Relaxed structures: HfTi2Se6

The Ti and Hf atoms of HfTi2Se6 were arranged in different patterns on the sites that they share. All patterns used one cell of 18 atoms with 6 of these sites, and the atoms and the lattice relaxed.

HfTi2Se6 (P-31m), P-31m order with 67% unlike pairs, relaxed in r2SCAN+D3(BJ) (VASP):
{"group": "P-31m", "cell": {"a": 6.26, "c": 6.085}, "sites": [["Hf", "1a", 0, 0, 0], ["Se", "6k", 0, 0.343, 0.2514], ["Ti", "2c", "1/3", "2/3", 0]]}

HfTi2Se6 (P-31m), P-31m order with 67% unlike pairs, relaxed in rev-vdW-DF2 (VASP):
{"group": "P-31m", "cell": {"a": 6.224, "c": 6.055}, "sites": [["Hf", "1a", 0, 0, 0], ["Se", "6k", 0, 0.3432, 0.2578], ["Ti", "2c", "1/3", "2/3", 0]]}

HfTi2Se6 (P-31c), relaxed in rev-vdW-DF2 (VASP):
{"group": "P-31c", "cell": {"a": 6.224, "c": 12.099}, "sites": [["Hf", "2c", "1/3", "2/3", 0.25], ["Se", "12i", 0.0101, 0.3334, 0.879], ["Ti", "2a", 0, 0, 0.25], ["Ti", "2d", "1/3", "2/3", 0.75]]}

HfTi2Se6 (P-31m), P-31m order with 33% unlike pairs, relaxed in r2SCAN+D3(BJ) (VASP):
{"group": "P-31m", "cell": {"a": 6.262, "c": 12.156}, "sites": [["Hf", "2d", "1/3", "2/3", 0.5], ["Se", "6k", 0, 0.3241, 0.6291], ["Se", "6k", 0, 0.3334, 0.1226], ["Ti", "1a", 0, 0, 0], ["Ti", "1b", 0, 0, 0.5], ["Ti", "2c", "1/3", "2/3", 0]]}

HfTi2Se6 (P-31m), P-31m order with 33% unlike pairs, relaxed in rev-vdW-DF2 (VASP):
{"group": "P-31m", "cell": {"a": 6.228, "c": 12.082}, "sites": [["Hf", "2d", "1/3", "2/3", 0.5], ["Se", "6k", 0, 0.3238, 0.6327], ["Se", "6k", 0, 0.3334, 0.1256], ["Ti", "1a", 0, 0, 0], ["Ti", "1b", 0, 0, 0.5], ["Ti", "2c", "1/3", "2/3", 0]]}
